Relaxed structures: Sr12Y6CdAg11

A second Cd atom was put on Ag sites at different distances from the first, in Cd-doped Sr2YAg2. All runs used one cell of 30 atoms, in which the atoms and the lattice relaxed.

Sr12Y6CdAg11 (Amm2), relaxed in r2SCAN:
{"group": "Amm2", "cell": {"a": 14.279, "b": 11.57, "c": 11.529}, "sites": [["Ag", "2a", 0, 0, 0.1278], ["Ag", "4c", 0.3347, 0, 0.873], ["Ag", "4c", 0.3348, 0, 0.127], ["Ag", "4d", 0, 0.1263, 0.5009], ["Ag", "8f", 0.3348, 0.1266, 0.4997], ["Cd", "2a", 0, 0, 0.8743], ["Sr", "2b", 0.5, 0, 0.3299], ["Sr", "2b", 0.5, 0, 0.6708], ["Sr", "4c", 0.1684, 0, 0.3289], ["Sr", "4c", 0.1698, 0, 0.6687], ["Sr", "4e", 0.5, 0.1701, 0.9999], ["Sr", "8f", 0.1701, 0.1721, 0.0004], ["Y", "4d", 0, 0.2473, 0.2499], ["Y", "8f", 0.3364, 0.2497, 0.25]]}

Sr12Y6CdAg11 (Amm2), relaxed in PBEsol:
{"group": "Amm2", "cell": {"a": 14.264, "b": 11.311, "c": 11.264}, "sites": [["Ag", "2a", 0, 0, 0.1294], ["Ag", "4c", 0.3348, 0, 0.8723], ["Ag", "4c", 0.3349, 0, 0.1277], ["Ag", "4d", 0, 0.127, 0.5005], ["Ag", "8f", 0.335, 0.1271, 0.4997], ["Cd", "2a", 0, 0, 0.8748], ["Sr", "2b", 0.5, 0, 0.3297], ["Sr", "2b", 0.5, 0, 0.6707], ["Sr", "4c", 0.1687, 0, 0.3287], ["Sr", "4c", 0.17, 0, 0.6691], ["Sr", "4e", 0.5, 0.1701, 0], ["Sr", "8f", 0.1704, 0.1723, 0.0004], ["Y", "4d", 0, 0.2469, 0.2491], ["Y", "8f", 0.3371, 0.2499, 0.25]]}

Sr6Y3CdAg5 (Cmmm), close pair, relaxed in r2SCAN:
{"group": "Cmmm", "cell": {"a": 11.451, "b": 11.568, "c": 14.519}, "sites": [["Ag", "4j", 0, 0.3747, 0.5], ["Ag", "8n", 0, 0.3738, 0.1637], ["Ag", "8o", 0.1271, 0, 0.1632], ["Cd", "4h", 0.1268, 0, 0.5], ["Sr", "4g", 0.1703, 0.5, 0], ["Sr", "4i", 0, 0.1699, 0], ["Sr", "8n", 0, 0.1734, 0.3264], ["Sr", "8o", 0.1703, 0.5, 0.3279], ["Y", "4f", 0.25, 0.25, 0.5], ["Y", "8m", 0.25, 0.25, 0.1596]]}

Sr6Y3CdAg5 (Cmmm), close pair, relaxed in PBEsol:
{"group": "Cmmm", "cell": {"a": 11.216, "b": 11.337, "c": 14.43}, "sites": [["Ag", "4j", 0, 0.3738, 0.5], ["Ag", "8n", 0, 0.3731, 0.1635], ["Ag", "8o", 0.1278, 0, 0.1638], ["Cd", "4h", 0.1279, 0, 0.5], ["Sr", "4g", 0.1704, 0.5, 0], ["Sr", "4i", 0, 0.1697, 0], ["Sr", "8n", 0, 0.1738, 0.3265], ["Sr", "8o", 0.1699, 0.5, 0.3278], ["Y", "4f", 0.25, 0.25, 0.5], ["Y", "8m", 0.25, 0.25, 0.1598]]}

Sr6Y3CdAg5 (Pmc21), middle pair, relaxed in r2SCAN:
{"group": "Pmc2_1", "cell": {"a": 14.616, "b": 8.114, "c": 8.11}, "sites": [["Ag", "2a", 0, 0.1222, 0.8706], ["Ag", "4c", 0.3368, 0.1233, 0.8741], ["Ag", "4c", 0.3371, 0.3763, 0.1271], ["Cd", "2a", 0, 0.374, 0.1219], ["Sr", "2b", 0.5, 0.0801, 0.1704], ["Sr", "2b", 0.5, 0.4206, 0.8301], ["Sr", "4c", 0.1726, 0.0769, 0.1732], ["Sr", "4c", 0.1738, 0.4218, 0.8283], ["Y", "2a", 0, 0.2441, 0.5009], ["Y", "4c", 0.3414, 0.2494, 0.5006]]}

Sr6Y3CdAg5 (Pmc21), middle pair, relaxed in PBEsol:
{"group": "Pmc2_1", "cell": {"a": 14.528, "b": 7.95, "c": 7.946}, "sites": [["Ag", "2a", 0, 0.12, 0.8695], ["Ag", "4c", 0.3366, 0.1226, 0.8733], ["Ag", "4c", 0.3368, 0.3771, 0.1277], ["Cd", "2a", 0, 0.3738, 0.1228], ["Sr", "2b", 0.5, 0.08, 0.1703], ["Sr", "2b", 0.5, 0.4205, 0.83], ["Sr", "4c", 0.1728, 0.0766, 0.1731], ["Sr", "4c", 0.1739, 0.4216, 0.8282], ["Y", "2a", 0, 0.2435, 0.5023], ["Y", "4c", 0.341, 0.2498, 0.5003]]}

Sr6Y3CdAg5 (C2/m), far pair, relaxed in r2SCAN:
{"group": "C2/m", "cell": {"a": 11.471, "b": 11.562, "c": 14.496, "beta": 90.02}, "sites": [["Ag", "4h", 0, 0.3737, 0.5], ["Ag", "4i", 0.1271, 0, 0.4999], ["Ag", "4i", 0.1285, 0, 0.8317], ["Ag", "8j", 0.0013, 0.3741, 0.8319], ["Cd", "4i", 0.1252, 0, 0.1682], ["Sr", "4g", 0, 0.1741, 0], ["Sr", "4i", 0.1689, 0.5, 0.6635], ["Sr", "4i", 0.1702, 0.5, 0.0015], ["Sr", "4i", 0.1714, 0.5, 0.3352], ["Sr", "8j", 0.0004, 0.1719, 0.6632], ["Y", "4f", 0.25, 0.25, 0.5], ["Y", "8j", 0.25, 0.2524, 0.1703]]}

Sr6Y3CdAg5 (started in C2/m), far pair, relaxed in PBEsol:
{"group": "Cm", "cell": {"a": 11.213, "b": 11.307, "c": 14.478, "beta": 90.01}, "sites": [["Ag", "2a", 0.1277, 0, 0.8332], ["Ag", "2a", 0.13, 0, 0.1653], ["Ag", "2a", 0.37, 0.5, 0.5014], ["Ag", "2a", 0.3723, 0.5, 0.8334], ["Ag", "4b", 0, 0.3733, 0.8333], ["Ag", "4b", 0.0008, 0.3733, 0.1651], ["Ag", "4b", 0.4992, 0.1266, 0.5016], ["Cd", "2a", 0.1248, 0, 0.5012], ["Cd", "2a", 0.3752, 0.5, 0.1655], ["Sr", "2a", 0.1693, 0.5, 0.9969], ["Sr", "2a", 0.1702, 0.5, 0.3347], ["Sr", "2a", 0.1714, 0.5, 0.6687], ["Sr", "2a", 0.3284, 0, 0.9979], ["Sr", "2a", 0.3299, 0, 0.3321], ["Sr", "2a", 0.3309, 0, 0.6697], ["Sr", "4b", 0.0004, 0.1722, 0.9963], ["Sr", "4b", 0.4996, 0.3279, 0.6703], ["Sr", "4b", 0.5, 0.3253, 0.3334], ["Y", "4b", 0.249, 0.2469, 0.1634], ["Y", "4b", 0.25, 0.25, 0.8328], ["Y", "4b", 0.251, 0.2531, 0.5038]]}
